Computed properties of Ba2La2O5 (P21/c)

This crystal was modelled from Ba2Bi2O5 (P21/c) by replacing Bi by La.

The geometry is from r2SCAN (VASP, 520 eV cutoff) under symmetry constraints. Single-point runs followed with the hybrid HSE06 (VASP). Values from PBEsol (VASP) follow a separate relaxation.

Computing times, on virtual CPUs of a shared Intel Xeon server
Method | k-points | One run
r2SCAN (VASP) | 3×3×4 | 6.4 min on 8 CPUs
PBEsol (VASP) | 3×3×4 | 6.8 min on 4 CPUs
SCAN (VASP) | 3×3×4 | 4.5 min on 16 CPUs
HLE17 (VASP) | 3×3×4 | 47 min on 2 CPUs
PBEsol0 (VASP) | 2×2×2 | 6 min on 16 CPUs
HSE06 (VASP) | 2×2×2 | 4.4 min on 16 CPUs
HSE06+BSE (VASP) | 3×3×4 | 46 min on 16 CPUs
One run is the wall time to compute the 18-atom cell from scratch, at fixed geometry with those k-points, plus any analysis of its bands, orbitals and charges, which differs between methods. The time of a method with +BSE in its name includes its semilocal bands and screening, but not the run whose gap it borrows.

An atom moved by 0.9 Å as the cell relaxed, so its bonds may not be those that it was built with. The cell's proportions changed by 41% as it relaxed. Optical values are for the mean permittivity over polarisations, from direct transitions, broadened by 0.1 eV or more, and lack excitons, local fields and phonons. They have a k-mesh of their own (4×4×6), which can leave them a few per cent off. For HSE06 they come from the transitions of r2SCAN, all moved by the difference between the direct gaps, which can jump by a few tenths of an eV where that gap changes its k-point or its bands. The onset of absorption is not the band gap. In tests on known crystals, it was typically 23% too low in PBEsol and 8% too low in r2SCAN, but 9% too high with the hybrid HSE06. In tests on transparent crystals, the index at 589 nm was typically 11% too high in PBEsol and 6% too high in r2SCAN, and 3 or 4% off with the hybrid HSE06.

The crystal is monoclinic (P21/c). Its primitive cell in extended XYZ format, in Å:
18
Lattice="7.1663 0 -1.339 0 7.1558 0 -2.1071 0 6.7564" pbc="T T T"
O 0 0 0
O -1.054 3.578 3.378
O 0.566 5.133 5.783
O 4.493 2.023 -0.366
O 3.439 1.555 3.012
O 1.62 5.601 2.405
O -0.165 0.856 4.399
O 5.224 6.3 1.019
O 4.17 4.434 4.397
O 0.889 2.722 1.02
Ba 2.643 0.378 0.811
Ba 2.416 6.778 4.606
Ba 3.47 3.956 1.228
Ba 1.589 3.2 4.189
La -0.232 4.901 1.314
La 5.291 2.255 4.103
La 6.344 1.323 0.725
La -1.285 5.833 4.692

At 0 K, the machine-learned potential SevenNet-l3i5 finds no imaginary vibration at the zone centre.

Property | r2SCAN | HSE06 | PBEsol
Band gap (eV) | 4.33 | 5.36 | 3.83
Formation energy (eV/atom) | −3.342 | n/a | −3.135
Volume per atom (Å³) | 18.13 | n/a | 17.61
Onset of strong absorption (10 per μm), in eV | 4.83 | 5.80 | 4.34
Reflectance at 589 nm (%) | 13.1 | 11.5 | 15.4

In r2SCAN the valence edge is mainly O p. Excitons were added by the Bethe-Salpeter equation (HSE06+BSE, in VASP), on r2SCAN bands moved rigidly to the gap of HSE06. The equation's k-mesh and limited bands can put its refractive index 5% off, or 10% near the absorption edge. HSE06's gap is often 1 to 3 eV too narrow in a wide-gap crystal, and about 1 eV in a thin film, which puts the excitons too low by as much, and an index up to 15% too high. In HSE06+BSE, the mean refractive index at 589 nm is 2.08.